Crystal record: Nb6Al7 (R-3m)

Nb6Al7 was derived from Ta6Al7 (R-3m) by replacing Ta by Nb.

How was it computed?
The geometry is from r2SCAN (VASP, 450 eV cutoff) under symmetry constraints. Values from PBEsol (GPAW) and the machine-learned potential SevenNet-l3i5 follow a separate relaxation.

Computing times, on virtual CPUs of a shared Intel Xeon server
Method | k-points | One run
r2SCAN (VASP) | 8×8×8 | not given
PBEsol (GPAW) | 8×8×8 | 3.7 min on 8 CPUs
SevenNet-l3i5 | n/a | 1.2 s on 1 CPU
PBEsol+DMFT (w2dynamics) | 8×8×8 | not given
One run is the wall time to compute the 13-atom cell from scratch, at fixed geometry with those k-points, plus any analysis of its bands, orbitals and charges, which differs between methods. DMFT's k-points and times are for primitive cells, which can have fewer atoms, and one run covers its bands and all the iterations of its loop.

The density of states is a broadened average over interpolated bands, and can be 20% or more from the value at the Fermi level itself. The k-mesh alone can make changes of about 3% in the density of states, so its trend here is hardly resolved.

Where are the atoms?
The crystal is trigonal (R-3m). Its primitive cell in fractional coordinates:
a, b, c = 5.161, 5.161, 9.616 Å; α, β, γ = 105.56°, 105.56°, 60°
Al 0 0 0
Al 0.9094 0.4164 0.2351
Al 0.0906 0.5836 0.7649
Al 0.9094 0.9094 0.2351
Al 0.0906 0.0906 0.7649
Al 0.4164 0.9094 0.2351
Al 0.5836 0.0906 0.7649
Nb 0.1659 0.1659 0.4977
Nb 0.8341 0.8341 0.5023
Nb 0.3521 0.3521 0.0563
Nb 0.6479 0.6479 0.9437
Nb 0.455 0.455 0.3649
Nb 0.545 0.545 0.6351

What does the calculation predict?
Formation energy (eV/atom): r2SCAN gives −0.395, PBEsol gives −0.315, SevenNet-l3i5 gives −0.323
Volume per atom (Å³): r2SCAN gives 16.22, PBEsol gives 16.03, SevenNet-l3i5 gives 16.61
Bulk modulus (GPa): SevenNet-l3i5 gives 155
Density of states within 0.4 eV of E_F (states/eV per atom): r2SCAN gives 0.57, PBEsol gives 0.59

It has no band gap in r2SCAN, and the states at the Fermi level are mainly Nb d. Dynamical mean-field theory (PBEsol+DMFT in w2dynamics; U = 3 eV and J = 0.48 eV on Nb d) describes the paramagnet at 600 K. Such results depend on U and J. The paramagnet is a Fermi liquid. It has a mass enhancement of 1.1 and no large unscreened d moment.

What is known of its stability?
At 0 K, SevenNet-l3i5 finds no imaginary vibration in a supercell of 52 atoms.